Computed properties of ScTiB4 (Immm)

ScTiB4 was derived from TiB2 (P6/mmm) by replacing 50% of the Ti by Sc in an ordered pattern.

Method
The geometry is from PBE (VASP, 520 eV cutoff) under symmetry constraints. Values from the machine-learned potential PET-OMat-S follow a separate relaxation.

Computing times, on virtual CPUs of a shared server
Method | k-points | One run
PBE (VASP) | 14×14×14 | 5.3 min on 1 CPU
r2SCAN (VASP) | 14×14×14 | 4.8 min on 4 CPUs
PET-OMat-S | n/a | under 1 s on 1 CPU
One run is the wall time to compute the 6-atom cell from scratch, at fixed geometry with those k-points, plus any analysis of its bands, orbitals and charges, which differs between methods.

The plasma energy is the unscreened one, from the bands' slopes on the Fermi surface, which was sampled on a fine grid of its own, and not on the k-mesh. It is not the plasmon's energy, which is shifted by transitions between bands. Among metals that have been measured, Drude fits to optical data mostly come within 10% of such values for simple and noble metals. They are up to about 40% lower for transition metals and their compounds, and lower still for strongly correlated ones. The mean over directions is a root mean square. The product ρλ of resistivity and mean free path follows from the Fermi surface alone, which was sampled on a fine grid of its own, and not on the k-mesh. It assumes one mean free path λ for all electrons, and gives neither ρ nor λ by itself. The smaller it is, the less resistivity a thin film's or wire's surfaces add. As a guide to real films it is rough: among metals that have been measured, fits to resistivity against thickness match it for some, and are larger for most, at times tenfold. The mean over directions is a harmonic one.

Structure
data_ScTiB4
_symmetry_space_group_name_H-M 'Immm'
_symmetry_Int_Tables_number 71
_cell_length_a 3.083
_cell_length_b 5.347
_cell_length_c 6.751
_cell_angle_alpha 90
_cell_angle_beta 90
_cell_angle_gamma 90
loop_
_atom_site_label
_atom_site_fract_x
_atom_site_fract_y
_atom_site_fract_z
B1 0 0.3337 0.2487
Sc1 0 0 0
Ti1 0 0 0.5

Properties
Property | PBE | PET-OMat-S
Formation energy (eV/atom) | −0.930 | −0.925
Volume per atom (Å³) | 9.27 | 9.27
Drude plasma energy (mean over directions), in eV | 4.94 | n/a
Resistivity times mean free path, ρλ (mean over directions), in 10⁻¹⁶ Ω m² | 12.5 | n/a

It has no band gap in PBE, and the states at the Fermi level are mainly Ti d and Sc d.

Stability
At 0 K, PET-OMat-S finds no imaginary vibration in a supercell of 48 atoms. Its PBE energy of mixing from TiB2 and ScB2 in the P6/mmm structure is +18 meV/atom.